Relaxed structures: TaV2Nb3N6

Films of TaV2Nb3N6 with (10-10) faces were cut to different thicknesses. Each has the bulk's composition, and bare surfaces. Indices refer to the conventional cell of the ordered crystal (P-62m). On the hexagonal axes of the simpler crystal in which Ta and V aren't told apart, (10-10) is of the type {11-20}. The in-plane lattice was held at the bulk's, and all atoms relaxed.

The (10-10) surface of TaV2Nb3N6 (P-62m), 4.3 Å film, relaxed in PBE (VASP):
12
Lattice="5.0183 0 0 0 5.6258 0 0 0 15.9302" pbc="T T F"
Nb 4.247 0 6.553
N 0.722 1.413 6.626
N 0.722 4.213 6.626
V 4.372 2.813 6.777
Nb 1.639 0 7.965
N 3.333 1.399 7.965
Ta 1.678 2.813 7.965
N 3.333 4.227 7.965
V 4.372 2.813 9.153
N 0.722 1.413 9.304
N 0.722 4.213 9.304
Nb 4.247 0 9.377

The (10-10) surface of TaV2Nb3N6 (P-62m), 8.7 Å film, relaxed in PBE (VASP):
24
Lattice="5.0183 0 0 0 5.6258 0 0 0 20.2762" pbc="T T F"
Nb 4.258 0 6.545
N 0.683 1.438 6.649
N 0.683 4.187 6.649
V 4.331 2.813 6.75
Nb 1.666 0 7.91
N 3.35 1.44 7.952
Ta 1.676 2.813 7.96
N 3.35 4.186 7.952
Nb 4.193 0 9.413
N 0.855 1.45 9.437
V 4.21 2.813 9.433
N 0.855 4.176 9.437
N 3.364 1.45 10.839
V 1.701 2.813 10.843
N 3.364 4.176 10.839
Nb 1.684 0 10.863
N 0.841 1.44 12.324
Ta 4.185 2.813 12.317
N 0.841 4.186 12.324
Nb 4.175 0 12.366
V 1.822 2.813 13.527
N 3.192 1.438 13.628
N 3.192 4.187 13.628
Nb 1.749 0 13.731

The (10-10) surface of TaV2Nb3N6 (P-62m), 13.0 Å film, relaxed in PBE (VASP):
36
Lattice="5.0183 0 0 0 5.6258 0 0 0 24.6222" pbc="T T F"
Nb 4.251 0 6.543
N 0.675 1.439 6.651
V 4.322 2.813 6.75
N 0.675 4.187 6.651
Nb 1.659 0 7.91
N 3.344 1.441 7.95
N 3.344 4.185 7.95
Ta 1.668 2.813 7.964
Nb 4.186 0 9.407
N 0.848 1.454 9.438
V 4.2 2.813 9.433
N 0.848 4.172 9.438
N 3.351 1.457 10.846
N 3.351 4.169 10.846
Nb 1.688 0 10.856
V 1.692 2.813 10.863
Nb 4.197 0 12.311
N 0.866 1.458 12.311
Ta 4.197 2.813 12.311
N 0.866 4.168 12.311
Nb 1.688 0 13.766
N 3.351 1.457 13.776
V 1.692 2.813 13.759
N 3.351 4.169 13.776
Nb 4.186 0 15.215
N 0.848 1.454 15.185
V 4.2 2.813 15.189
N 0.848 4.172 15.185
Nb 1.659 0 16.712
N 3.344 1.441 16.673
Ta 1.668 2.813 16.658
N 3.344 4.185 16.673
V 4.322 2.813 17.872
N 0.675 1.439 17.971
N 0.675 4.187 17.971
Nb 4.251 0 18.079
